BiAgSeTe (R-3m)

BiAgSeTe was derived from LaAgSeTe (R-3m) by replacing La by Bi.

How was it computed?
VASP relaxed the cell in PBEsol, with PBE PAW potentials (Se, Ag, Te, Bi_d), a 500 eV cutoff, Gaussian smearing of 0.02 eV, at least 30 steps in each loop of a response to a field. That geometry also served for the hybrid HSE06 (VASP). A copy was also relaxed with the machine-learned potential MACE-MPA-0+D3(BJ).

Computing times, on virtual CPUs of a shared Intel Xeon server
Method | k-points | One run
PBEsol (VASP) | 6×6×6 | 89 s on 2 CPUs
r2SCAN (VASP) | 6×6×6 | 3.5 min on 2 CPUs
r2SCAN0 (VASP) | 3×3×3 | 3.7 min on 12 CPUs
HSE06 (VASP) | 3×3×3 | 2.6 min on 12 CPUs
MACE-MPA-0+D3(BJ) | n/a | under 1 s on 1 CPU
One run is the wall time to compute the 8-atom cell from scratch, at fixed geometry with those k-points, plus any analysis of its bands, orbitals and charges, which differs between methods.

The cell's proportions changed by 30% as it relaxed. Spin-orbit coupling is left out of the properties listed below, though the crystal holds Bi and Te.

Where are the atoms?
The crystal is trigonal (R-3m). Its primitive cell in extended XYZ format, in Å:
8
Lattice="-2.1697 3.7581 0 2.1697 3.7581 0 -2.1697 -1.2527 -13.8236" pbc="T T T"
Se 0 2.505 -1.412
Se -2.17 3.758 -12.412
Ag 0 2.505 -6.148
Ag -2.17 3.758 -7.676
Te 0 2.505 -8.977
Te -2.17 3.758 -4.846
Bi -2.17 1.253 -11.019
Bi 0 5.011 -2.805

What does the calculation predict?
Band gap (eV): PBEsol gives 0.33, HSE06 gives 0.96
Formation energy (eV/atom): PBEsol gives −0.183, MACE-MPA-0+D3(BJ) gives −0.211
Volume per atom (Å³): PBEsol gives 28.18, MACE-MPA-0+D3(BJ) gives 28.17
Bulk modulus (GPa): MACE-MPA-0+D3(BJ) gives 36

In PBEsol the gap is indirect; the valence edge is mainly Se p, Te p and Ag d. r2SCAN0 typically makes a semiconductor's gap 0.7 eV too wide. The hybrid r2SCAN0 in the program VASP disagrees on the band gap, giving 1.75 eV.

What is known of its stability?
At 0 K, MACE-MPA-0+D3(BJ) finds no imaginary vibration in a supercell of 32 atoms.